Relaxed structures: Sc4PdIn3

The amount of W in Sc4PdIn3 was varied, by putting it in place of one Sc atom (12-fold site) in cells of 32, 16 and 8 atoms. In each cell the atoms and the lattice relaxed.

Sc4PdIn3 (P4/mmm), relaxed in r2SCAN (our DFT code):
{"group": "P4/mmm", "cell": {"a": 3.309, "c": 15.543}, "sites": [["In", "1d", 0.5, 0.5, 0.5], ["In", "2h", 0.5, 0.5, 0.2366], ["Pd", "1c", 0.5, 0.5, 0], ["Sc", "2g", 0, 0, 0.1036], ["Sc", "2g", 0, 0, 0.3678]]}

Sc4PdIn3 (P4/mmm), relaxed in PBEsol (our DFT code):
{"group": "P4/mmm", "cell": {"a": 3.287, "c": 15.273}, "sites": [["In", "1d", 0.5, 0.5, 0.5], ["In", "2h", 0.5, 0.5, 0.237], ["Pd", "1c", 0.5, 0.5, 0], ["Sc", "2g", 0, 0, 0.1043], ["Sc", "2g", 0, 0, 0.368]]}

Sc4PdIn3 (P4/mmm), relaxed in WC (GPAW):
{"group": "P4/mmm", "cell": {"a": 3.275, "c": 15.366}, "sites": [["In", "1d", 0.5, 0.5, 0.5], ["In", "2h", 0.5, 0.5, 0.2371], ["Pd", "1c", 0.5, 0.5, 0], ["Sc", "2g", 0, 0, 0.1045], ["Sc", "2g", 0, 0, 0.3682]]}

Sc4PdIn3 (P4/mmm), relaxed in LAK (VASP):
{"group": "P4/mmm", "cell": {"a": 3.336, "c": 16.08}, "sites": [["In", "1d", 0.5, 0.5, 0.5], ["In", "2h", 0.5, 0.5, 0.236], ["Pd", "1c", 0.5, 0.5, 0], ["Sc", "2g", 0, 0, 0.1031], ["Sc", "2g", 0, 0, 0.368]]}

Sc4PdIn3 (P4/mmm), relaxed in HISS (our DFT code):
{"group": "P4/mmm", "cell": {"a": 3.262, "c": 15.993}, "sites": [["In", "1d", 0.5, 0.5, 0.5], ["In", "2h", 0.5, 0.5, 0.2369], ["Pd", "1c", 0.5, 0.5, 0], ["Sc", "2g", 0, 0, 0.1036], ["Sc", "2g", 0, 0, 0.3679]]}

Sc4PdIn3 (P4/mmm), relaxed in HSE06 (our DFT code):
{"group": "P4/mmm", "cell": {"a": 3.267, "c": 15.989}, "sites": [["In", "1d", 0.5, 0.5, 0.5], ["In", "2h", 0.5, 0.5, 0.2369], ["Pd", "1c", 0.5, 0.5, 0], ["Sc", "2g", 0, 0, 0.1035], ["Sc", "2g", 0, 0, 0.3678]]}

W substituting for Sc (12-fold site) in Sc4PdIn3 (P4/mmm), 6.25% W, relaxed in r2SCAN (our DFT code):
{"group": "I4mm", "cell": {"a": 6.517, "c": 31.543}, "sites": [["In", "8c", 0.2401, 0.2401, 0.2481], ["In", "8c", 0.2433, 0.2433, 0.1198], ["In", "8c", 0.2448, 0.2448, 0.8813], ["Pd", "8c", 0.2433, 0.2433, 0.5009], ["Sc", "2a", 0, 0, 0.0522], ["Sc", "2a", 0, 0, 0.3162], ["Sc", "2a", 0, 0, 0.4474], ["Sc", "2a", 0, 0, 0.5547], ["Sc", "2a", 0, 0, 0.6842], ["Sc", "2a", 0, 0, 0.812], ["Sc", "2a", 0, 0, 0.9508], ["Sc", "4b", 0, 0.5, 0.0516], ["Sc", "4b", 0, 0.5, 0.1836], ["Sc", "4b", 0, 0.5, 0.3157], ["Sc", "4b", 0, 0.5, 0.4486], ["W", "2a", 0, 0, 0.183]]}

W substituting for Sc (12-fold site) in Sc4PdIn3 (P4/mmm), 6.25% W, relaxed in PBEsol (our DFT code):
{"group": "I4mm", "cell": {"a": 6.452, "c": 31.207}, "sites": [["In", "8c", 0.2417, 0.2417, 0.2482], ["In", "8c", 0.2429, 0.2429, 0.1201], ["In", "8c", 0.2457, 0.2457, 0.8811], ["Pd", "8c", 0.2438, 0.2438, 0.5007], ["Sc", "2a", 0, 0, 0.0523], ["Sc", "2a", 0, 0, 0.3156], ["Sc", "2a", 0, 0, 0.4471], ["Sc", "2a", 0, 0, 0.5554], ["Sc", "2a", 0, 0, 0.6841], ["Sc", "2a", 0, 0, 0.8121], ["Sc", "2a", 0, 0, 0.9499], ["Sc", "4b", 0, 0.5, 0.0522], ["Sc", "4b", 0, 0.5, 0.1839], ["Sc", "4b", 0, 0.5, 0.3155], ["Sc", "4b", 0, 0.5, 0.4482], ["W", "2a", 0, 0, 0.1838]]}

W substituting for Sc (12-fold site) in Sc4PdIn3 (P4/mmm), 6.25% W, relaxed in HISS (our DFT code):
{"group": "I4mm", "cell": {"a": 6.508, "c": 31.698}, "sites": [["In", "8c", 0.2376, 0.2376, 0.2481], ["In", "8c", 0.2441, 0.2441, 0.8812], ["In", "8c", 0.2468, 0.2468, 0.1198], ["Pd", "8c", 0.2453, 0.2453, 0.5011], ["Sc", "2a", 0, 0, 0.0527], ["Sc", "2a", 0, 0, 0.3168], ["Sc", "2a", 0, 0, 0.4481], ["Sc", "2a", 0, 0, 0.553], ["Sc", "2a", 0, 0, 0.6853], ["Sc", "2a", 0, 0, 0.812], ["Sc", "2a", 0, 0, 0.9515], ["Sc", "4b", 0, 0.5, 0.0508], ["Sc", "4b", 0, 0.5, 0.1835], ["Sc", "4b", 0, 0.5, 0.3157], ["Sc", "4b", 0, 0.5, 0.449], ["W", "2a", 0, 0, 0.1816]]}

W substituting for Sc (12-fold site) in Sc4PdIn3 (P4/mmm), 6.25% W, relaxed in HSE06 (our DFT code):
{"group": "I4mm", "cell": {"a": 6.527, "c": 31.631}, "sites": [["In", "8c", 0.2385, 0.2385, 0.2481], ["In", "8c", 0.2446, 0.2446, 0.8813], ["In", "8c", 0.2455, 0.2455, 0.1198], ["Pd", "8c", 0.2446, 0.2446, 0.501], ["Sc", "2a", 0, 0, 0.0523], ["Sc", "2a", 0, 0, 0.3165], ["Sc", "2a", 0, 0, 0.448], ["Sc", "2a", 0, 0, 0.5532], ["Sc", "2a", 0, 0, 0.6849], ["Sc", "2a", 0, 0, 0.8122], ["Sc", "2a", 0, 0, 0.9515], ["Sc", "4b", 0, 0.5, 0.0508], ["Sc", "4b", 0, 0.5, 0.1836], ["Sc", "4b", 0, 0.5, 0.3158], ["Sc", "4b", 0, 0.5, 0.4491], ["W", "2a", 0, 0, 0.1819]]}

W substituting for Sc (12-fold site) in Sc4PdIn3 (P4/mmm), 12.5% W, relaxed in r2SCAN (our DFT code):
16
Lattice="-3.2119 3.2119 0 -3.2119 -3.2119 0 3.2119 0 15.8896" pbc="T T T"
Pd -1.606 -1.606 0.048
Pd -1.606 1.606 0.048
Sc -3.212 0 1.653
Sc 0 0 1.765
In -1.606 -1.606 3.859
In -1.606 1.606 3.859
Sc -3.212 0 5.84
W 0 0 5.84
In -1.606 -1.606 7.835
In -1.606 1.606 7.835
Sc 0 0 9.894
Sc -3.212 0 10.025
In -1.606 -1.606 12.101
In -1.606 1.606 12.101
Sc 0 0 14.243
Sc -3.212 0 14.28

W substituting for Sc (12-fold site) in Sc4PdIn3 (P4/mmm), 12.5% W, relaxed in PBEsol (our DFT code):
16
Lattice="-3.1807 3.1807 0 -3.1807 -3.1807 0 3.1807 0 15.7507" pbc="T T T"
Pd -1.59 -1.59 0.04
Pd -1.59 1.59 0.04
Sc -3.181 0 1.65
Sc 0 0 1.757
In -1.59 -1.59 3.832
In -1.59 1.59 3.832
Sc -3.181 0 5.798
W 0 0 5.801
In -1.59 -1.59 7.769
In -1.59 1.59 7.769
Sc 0 0 9.808
Sc -3.181 0 9.926
In -1.59 -1.59 11.99
In -1.59 1.59 11.99
Sc -3.181 0 14.144
Sc 0 0 14.11

W substituting for Sc (12-fold site) in Sc4PdIn3 (P4/mmm), 12.5% W, relaxed in HISS (our DFT code):
16
Lattice="-3.214 3.214 0 -3.214 -3.214 0 3.214 0 15.8482" pbc="T T T"
Pd -1.607 -1.607 0.064
Pd -1.607 1.607 0.064
Sc -3.214 0 1.647
Sc 0 0 1.76
In -1.607 -1.607 3.846
In -1.607 1.607 3.846
Sc -3.214 0 5.813
W 0 0 5.808
In -1.607 -1.607 7.811
In -1.607 1.607 7.811
Sc 0 0 9.871
Sc -3.214 0 10.015
In -1.607 -1.607 12.069
In -1.607 1.607 12.069
Sc -3.214 0 14.239
Sc 0 0 14.205

W substituting for Sc (12-fold site) in Sc4PdIn3 (P4/mmm), 12.5% W, relaxed in HSE06 (our DFT code):
16
Lattice="-3.2208 3.2208 0 -3.2208 -3.2208 0 3.2208 0 15.8502" pbc="T T T"
Pd -1.61 -1.61 0.057
Pd -1.61 1.61 0.057
Sc -3.221 0 1.642
Sc 0 0 1.761
In -1.61 -1.61 3.849
In -1.61 1.61 3.849
Sc -3.221 0 5.821
W 0 0 5.814
In -1.61 -1.61 7.816
In -1.61 1.61 7.816
Sc 0 0 9.872
Sc -3.221 0 10.012
In -1.61 -1.61 12.07
In -1.61 1.61 12.07
Sc -3.221 0 14.245
Sc 0 0 14.203

W substituting for Sc (12-fold site) in Sc4PdIn3 (P4/mmm), 25% W, relaxed in r2SCAN (our DFT code):
8
Lattice="3.0735 0 0 0 3.0735 0 0 0 16.8212" pbc="T T T"
Pd 1.537 1.537 0.043
Sc 0 0 1.846
In 1.537 1.537 4.184
W 0 0 6.215
In 1.537 1.537 8.242
Sc 0 0 10.533
In 1.537 1.537 12.754
Sc 0 0 15.057

W substituting for Sc (12-fold site) in Sc4PdIn3 (P4/mmm), 25% W, relaxed in PBEsol (our DFT code):
8
Lattice="3.0526 0 0 0 3.0526 0 0 0 16.6155" pbc="T T T"
Pd 1.526 1.526 0.045
Sc 0 0 1.834
In 1.526 1.526 4.124
W 0 0 6.135
In 1.526 1.526 8.145
Sc 0 0 10.399
In 1.526 1.526 12.6
Sc 0 0 14.873

W substituting for Sc (12-fold site) in Sc4PdIn3 (P4/mmm), 25% W, relaxed in WC (GPAW):
8
Lattice="3.0609 0 0 0 3.0609 0 0 0 16.5382" pbc="T T T"
Pd 1.53 1.53 0.043
Sc 0 0 1.829
In 1.53 1.53 4.107
W 0 0 6.109
In 1.53 1.53 8.109
Sc 0 0 10.35
In 1.53 1.53 12.54
Sc 0 0 14.796

W substituting for Sc (12-fold site) in Sc4PdIn3 (P4/mmm), 25% W, relaxed in LAK (VASP):
8
Lattice="3.1198 0 0 0 3.1198 0 0 0 17.1631" pbc="T T T"
Pd 1.56 1.56 0.044
Sc 0 0 1.887
In 1.56 1.56 4.294
W 0 0 6.363
In 1.56 1.56 8.414
Sc 0 0 10.736
In 1.56 1.56 13.002
Sc 0 0 15.332

W substituting for Sc (12-fold site) in Sc4PdIn3 (P4/mmm), 25% W, relaxed in HISS (our DFT code):
8
Lattice="3.0927 0 0 0 3.0927 0 0 0 16.6516" pbc="T T T"
Pd 1.546 1.546 0.029
Sc 0 0 1.782
In 1.546 1.546 4.153
W 0 0 6.156
In 1.546 1.546 8.151
Sc 0 0 10.447
In 1.546 1.546 12.634
Sc 0 0 14.929

W substituting for Sc (12-fold site) in Sc4PdIn3 (P4/mmm), 25% W, relaxed in HSE06 (our DFT code):
8
Lattice="3.1077 0 0 0 3.1077 0 0 0 16.5792" pbc="T T T"
Pd 1.554 1.554 0.033
Sc 0 0 1.775
In 1.554 1.554 4.129
W 0 0 6.125
In 1.554 1.554 8.116
Sc 0 0 10.398
In 1.554 1.554 12.58
Sc 0 0 14.87
